Crystal record: HoFe2Ni4Al6 (Immm)

The starting structure is that of PrFe6Al6 (Immm), with Pr replaced by Ho, and the Fe on one of its sites replaced by Ni.

Method
VASP relaxed the atoms and the lattice in PBE, with PBE PAW potentials (Al, Fe_pv, Ni_pv, Ho_3), a 520 eV cutoff, Gaussian smearing of 0.1 eV and 6×6×6 k-points along the computed cell's own vectors. The spins are collinear and spin–orbit coupling is left out, so no moment has an orbital part. An atom's moment is the part within a sphere round it, so the atoms' moments needn't add up to the cell's. In a test, such moments on V to Ni lay typically 0.2 to 0.4 μB from measured ordered moments. In a test, a search of spin orders like the one below ended with antiparallel spins for three in four known antiferromagnets, and with parallel ones for seven in eight ferromagnets.

Computing times, on virtual CPUs of a shared server
Method | k-points | Work | Runs | Total CPU time
PBE (VASP) | 6×6×6 | 1 cell of 13 atoms, relaxed | 8 | 3 h
A total includes any relaxation, mostly from another method's geometry, and further runs for band edges, spin states, other properties or references, whose cells and meshes can differ.

The 4f electrons of Ho are frozen in the core, as in Ho³⁺, so no computed moment includes theirs. By Hund's rules the free ion has 10 μB, from spin and orbit together, and a crystal's field can lower that. The PBE formation energy is against the pure elements, each relaxed by the same method, and has no fitted corrections. In a test on known compounds, such values lay typically 0.05 eV per atom from measured enthalpies, and over 0.18 in one case of ten. It doesn't show whether the crystal is stable against other compounds.

Structure
The crystal is orthorhombic (Immm). Its 13-atom cell in extended XYZ format, in Å:
13
Lattice="-2.4793 4.3232 4.1843 2.4793 -4.3232 4.1843 2.4793 4.3232 -4.1843" pbc="T T T"
Al 0 5.626 0
Al 0 3.02 0
Al 0 0 5.508
Al 0 0 2.861
Al 2.479 1.692 0
Al 0 2.632 4.184
Fe 2.479 0 1.953
Fe 0 4.323 2.231
Ni 1.24 2.162 -2.092
Ni 1.24 -2.162 2.092
Ni 1.24 2.162 2.092
Ni -1.24 2.162 2.092
Ho 0 0 0

Spin moments in μB, without the 4f electrons of Ho, in the same order of atoms:
PBE: 0.00 0.00 0.02 −0.02 0.00 0.00 2.04 −2.04 0.00 0.00 0.00 0.00 0.00

Results
Property | Method and value
Net spin moment of the 13-atom cell, without the 4f electrons of Ho | PBE gives 0.00 μB
Formation energy | PBE gives −0.480 eV/atom
Volume | PBE gives 13.80 Å³ per atom

In PBE the state given has antiparallel spins that cancel, and no gap or one of under 0.1 eV. Its spins started with sizes of 3 μB on Fe. The crystal was first relaxed from a start with parallel spins, and two other patterns of signs were then tried at that geometry. The lower lay 64 meV per atom of Fe below the first state, so it was relaxed in its turn and is the one given. The first had parallel spins, with a net moment of 4.46 μB for this cell. An order that wasn't tried may lie lower. The relaxation kept the symmetry of the atoms and their starting spins. Any distortions of under 0.02 Å were then averaged out.